Monoclinic Co3GaAlIn2 from first principles

Co3GaAlIn2 was modelled from Co3GaAl3 (R-3m) by replacing 66.7% of the Al by In in an ordered pattern.

The geometry is from r2SCAN (VASP, 450 eV cutoff) under symmetry constraints. Values from PBEsol (GPAW) and the machine-learned potential SevenNet-l3i5 follow a separate relaxation.

Computing times, on virtual CPUs of a shared Intel Xeon server
Method | k-points | One run
r2SCAN (VASP) | 10×10×10 | not given
r2SCAN (GPAW) | 10×10×10 | 23 min on 8 CPUs
PBEsol (GPAW) | 10×10×10 | 5.3 min on 8 CPUs
SevenNet-l3i5 | n/a | under 1 s on 1 CPU
PBEsol+DMFT (w2dynamics) | 8×8×8 | not given
One run is the wall time to compute the 7-atom cell from scratch, at fixed geometry with those k-points, plus any analysis of its bands, orbitals and charges, which differs between methods. DMFT's k-points and times are for primitive cells, which can have fewer atoms, and one run covers its bands and all the iterations of its loop.

r2SCAN tends to overstate a metal's moments. The density of states is a broadened average over interpolated bands, and can be 20% or more from the value at the Fermi level itself. The spins were started parallel, and another order may lie lower.

data_Co3GaAlIn2
_symmetry_space_group_name_H-M 'C2/m'
_symmetry_Int_Tables_number 12
_cell_length_a 5.953
_cell_length_b 8.181
_cell_length_c 5.206
_cell_angle_alpha 90
_cell_angle_beta 124.75
_cell_angle_gamma 90
loop_
_atom_site_label
_atom_site_fract_x
_atom_site_fract_y
_atom_site_fract_z
Al1 0 0.5 0
In1 0.25 0.25 0.5
Co1 0 0 0.5
Co2 0.25 0.25 0
Ga1 0 0 0

At 0 K, SevenNet-l3i5 finds a vibration that is very soft or unstable. Its r2SCAN energy of mixing from Co3GaAl3 and Co3GaIn3 in the R-3m structure is +47 meV/atom.

Property | Method and value
Formation energy (eV/atom) | r2SCAN gives −0.022, PBEsol gives −0.110, SevenNet-l3i5 gives −0.158
Spin moment per atom (μB) | r2SCAN gives 0.21, PBEsol gives 0.14
Volume per atom (Å³) | r2SCAN gives 14.88, PBEsol gives 14.68, SevenNet-l3i5 gives 15.26
Bulk modulus (GPa) | SevenNet-l3i5 gives 133
Density of states within 0.4 eV of E_F (states/eV per atom) | r2SCAN gives 0.47, PBEsol gives 0.61

It has no band gap in r2SCAN, and the states at the Fermi level are mainly Co d. Dynamical mean-field theory (PBEsol+DMFT in w2dynamics; U = 7.3 eV and J = 0.88 eV on Co d) describes the paramagnet at 600 K. Such results depend on U and J. The paramagnet is a Fermi liquid. It has a mass enhancement of 1.6 and no large unscreened d moment.